Crystal record: FeRuAu2O8 (I-4)

FeRuAu2O8 was modelled from RuAgO4 (I41/a) by replacing 50% of the Ru by Fe in an ordered pattern, then replacing Ag by Au.

r2SCAN: meta-GGA DFT (VASP), gave the structure
PBEsol: plane-wave DFT (GPAW), relaxed for itself
SevenNet-0: machine-learned potential, relaxed for itself
N12: plane-wave DFT (VASP), at the r2SCAN geometry

Computing times, on virtual CPUs of a shared Intel Xeon server
Method | k-points | One run
r2SCAN (VASP) | 6×6×6 | not given
r2SCAN (GPAW) | 6×6×6 | 14 min on 8 CPUs
PBEsol (GPAW) | 6×6×6 | 5 min on 8 CPUs
N12 (VASP) | 6×6×6 | not given
HSE06 (VASP) | 4×4×4 | not given
SevenNet-0 | n/a | under 1 s on 1 CPU
PBEsol+DMFT (w2dynamics) | 8×8×8 | not given
One run is the wall time to compute the 12-atom cell from scratch, at fixed geometry with those k-points, plus any analysis of its bands, orbitals and charges, which differs between methods. DMFT's k-points and times are for primitive cells, which can have fewer atoms, and one run covers its bands and all the iterations of its loop.

A machine-learned potential finds that this structure, once disturbed, distorts and gains at least 145 meV per atom. r2SCAN tends to overstate a metal's moments. N12 is a nonseparable gradient functional of the Minnesota family, fitted to molecules and solids. The density of states is a broadened average over interpolated bands, and can be 20% or more from the value at the Fermi level itself. The spins were started parallel, and another order may lie lower.

Formation energy (eV/atom): r2SCAN gives −0.427, PBEsol gives −0.374
Spin moment per atom (μB): r2SCAN gives 0.12, PBEsol gives 0.10, N12 gives 0.10
Volume per atom (Å³): r2SCAN gives 12.31, PBEsol gives 12.04, SevenNet-0 gives 11.52
Density of states within 0.4 eV of E_F (states/eV per atom): r2SCAN gives 0.32, PBEsol gives 0.39, N12 gives 0.42

It has no band gap in r2SCAN. In GPAW, r2SCAN gives a formation energy of −0.386 eV/atom. Dynamical mean-field theory (PBEsol+DMFT in w2dynamics; U = 7.2 eV and J = 0.82 eV on Fe d; U = 4.8 eV and J = 0.62 eV on Ru d; a static U of 8 eV on O p) describes the paramagnet at 600 K. Such results depend on U and J, and some true Mott insulators stay metals. The paramagnet is a bad metal, in which d electrons of Fe scatter too strongly to form quasiparticles, so it has no mass enhancement. It has unscreened d moments of up to 1.0 μB.

At 0 K, SevenNet-0 finds it unstable against strain.

Tetragonal, I-4 (No. 82), with a = 4.920 Å, c = 12.204 Å
O 8g (0.269, 0.175, 0.1775), 8g (0.160, 0.260, 0.4269)
Fe 2d (1/2, 0, 1/4)
Ru 2b (0, 0, 1/2)
Au 2c (0, 1/2, 1/4), 2a (0, 0, 0)